Relaxed structures: Te2Se

In Te2Se, one Se atom in 8 was replaced by Br or Bi. All runs used one cell of 24 atoms, in which the atoms and the lattice relaxed.

Te2Se (C2), relaxed in PBEsol (VASP):
{"group": "C2", "cell": {"a": 7.23, "b": 4.236, "c": 5.68, "beta": 90.46}, "sites": [["Se", "2a", 0, 0.7377, 0], ["Te", "4c", 0.1462, 0.1312, 0.3272]]}

Te2Se (C2), relaxed in optB88-vdW (CP2K):
{"group": "C2", "cell": {"a": 7.563, "b": 4.486, "c": 5.726, "beta": 90.76}, "sites": [["Se", "2b", 0, 0.7477, 0.5], ["Te", "4c", 0.1408, 0.1261, 0.8262]]}

Br substituting for Se in Te2Se (C2), 1 in 8, relaxed in PBEsol (VASP):
24
Lattice="0 7.2359 5.6337 0 -7.2702 5.67 8.5171 -0.0172 5.6519" pbc="T T T"
Se 1.203 0.011 1.905
Te 1.598 -2.567 3.729
Te 3.661 1.093 3.664
Te 1.598 -4.755 5.661
Te 1.598 2.538 5.691
Te 3.661 -1.122 5.755
Se 3.304 -3.649 7.545
Se 1.203 -0.039 7.514
Se 5.424 -0.016 7.543
Se 3.306 3.604 7.527
Te 5.817 -2.554 9.338
Te 1.598 -2.544 9.429
Te 7.989 1.024 9.417
Te 3.688 1.071 9.411
Te 5.634 4.792 9.639
Te 5.634 -4.855 11.085
Te 3.688 -1.134 11.313
Te 7.989 -1.087 11.306
Te 7.953 6.147 11.313
Te 5.817 2.491 11.385
Br 7.422 -3.667 13.197
Se 5.424 -0.047 13.18
Se 7.563 3.586 13.179
Te 7.953 1.026 15.044

Br substituting for Se in Te2Se (C2), 1 in 8, relaxed in optB88-vdW (CP2K):
24
Lattice="0 7.5706 5.5943 0 -7.7221 5.7788 8.9787 -0.0758 5.6865" pbc="T T T"
Se 1.198 -0.024 1.913
Te 3.939 1.17 3.657
Te 1.732 -2.796 3.782
Te 1.732 2.67 5.696
Te 1.705 -5.021 5.775
Te 3.939 -1.296 5.82
Se 3.45 3.722 7.536
Se 3.415 -3.924 7.628
Se 1.198 -0.102 7.565
Se 5.662 -0.067 7.572
Te 6.172 -2.817 9.412
Te 3.911 0.979 9.448
Te 1.705 -2.828 9.481
Te 8.443 0.942 9.459
Te 5.915 4.943 9.673
Te 5.915 -5.22 11.178
Te 8.419 6.419 11.33
Te 3.911 -1.257 11.402
Te 8.443 -1.22 11.392
Te 6.172 2.539 11.438
Se 7.909 3.646 13.222
Br 7.757 -4 13.315
Se 5.662 -0.211 13.278
Te 8.419 0.874 15.115

Bi substituting for Se in Te2Se (C2), 1 in 8, relaxed in PBEsol (VASP):
24
Lattice="0 7.3392 5.6985 0 -7.3068 5.6451 8.5734 0.0162 5.6718" pbc="T T T"
Se 1.116 -0.013 1.856
Te 3.592 1.02 3.711
Te 1.55 -2.579 3.751
Te 1.688 -4.737 5.683
Te 3.592 -0.994 5.742
Te 1.55 2.606 5.702
Se 3.333 -3.64 7.549
Se 5.358 0.032 7.503
Se 1.116 0.04 7.597
Se 3.193 3.683 7.576
Te 8.039 1.137 9.302
Te 5.9 -2.556 9.402
Te 1.688 -2.543 9.415
Te 3.766 1.085 9.398
Te 5.816 4.783 9.503
Te 5.816 -4.724 11.294
Te 3.766 -1.026 11.398
Te 5.9 2.616 11.395
Te 7.984 6.275 11.384
Te 8.039 -1.078 11.495
Bi 7.777 -3.624 13.221
Se 7.533 3.699 13.248
Se 5.358 0.028 13.293
Te 7.984 1.123 15.111

Bi substituting for Se in Te2Se (C2), 1 in 8, relaxed in optB88-vdW (CP2K):
24
Lattice="0 7.65 5.7444 0 -7.6467 5.7298 9.0355 0.0016 5.7371" pbc="T T T"
Se 1.13 -0.013 1.871
Te 3.808 1.018 3.747
Te 1.649 -2.738 3.797
Te 1.786 -4.923 5.77
Te 3.808 -1.016 5.815
Te 1.649 2.741 5.765
Se 3.466 -3.822 7.646
Se 5.609 0.012 7.592
Se 1.13 0.015 7.691
Se 3.327 3.826 7.653
Te 8.494 1.17 9.364
Te 1.786 -2.721 9.521
Te 6.243 -2.739 9.51
Te 3.999 1.071 9.503
Te 6.15 4.937 9.603
Te 6.15 -4.931 11.433
Te 3.999 -1.065 11.533
Te 6.243 2.745 11.526
Te 8.43 6.56 11.497
Te 8.494 -1.164 11.672
Bi 8.158 -3.82 13.383
Se 5.609 -0.006 13.444
Se 7.911 3.828 13.39
Te 8.43 1.096 15.283
